Relaxed structures: SiGe3O8

Hydrostatic pressure was applied to SiGe3O8. The atoms and the lattice relaxed at each pressure.

SiGe3O8 (Immm), at 1.5 GPa, relaxed in PBEsol (VASP):
{"group": "Immm", "cell": {"a": 5.669, "b": 6.151, "c": 6.172}, "sites": [["Ge", "2d", 0, 0.5, 0], ["Ge", "4e", 0.2499, 0, 0], ["O", "4g", 0, 0.1966, 0], ["O", "4h", 0, 0.2999, 0.5], ["O", "8m", 0.2381, 0, 0.3104], ["Si", "2c", 0, 0, 0.5]]}

SiGe3O8 (Immm), at 3 GPa, relaxed in PBEsol (VASP):
{"group": "Immm", "cell": {"a": 5.663, "b": 6.136, "c": 6.156}, "sites": [["Ge", "2d", 0, 0.5, 0], ["Ge", "4e", 0.25, 0, 0], ["O", "4g", 0, 0.1967, 0], ["O", "4h", 0, 0.2997, 0.5], ["O", "8m", 0.2381, 0, 0.3102], ["Si", "2c", 0, 0, 0.5]]}

SiGe3O8 (Immm), at 4.5 GPa, relaxed in PBEsol (VASP):
{"group": "Immm", "cell": {"a": 5.657, "b": 6.122, "c": 6.141}, "sites": [["Ge", "2d", 0, 0.5, 0], ["Ge", "4e", 0.25, 0, 0], ["O", "4g", 0, 0.1969, 0], ["O", "4h", 0, 0.2995, 0.5], ["O", "8m", 0.2382, 0, 0.31], ["Si", "2c", 0, 0, 0.5]]}

SiGe3O8 (Immm), at 6 GPa, relaxed in PBEsol (VASP):
{"group": "Immm", "cell": {"a": 5.651, "b": 6.108, "c": 6.127}, "sites": [["Ge", "2d", 0, 0.5, 0], ["Ge", "4e", 0.25, 0.5, 0.5], ["O", "4g", 0, 0.197, 0], ["O", "4h", 0, 0.2993, 0.5], ["O", "8m", 0.2382, 0, 0.3098], ["Si", "2c", 0, 0, 0.5]]}
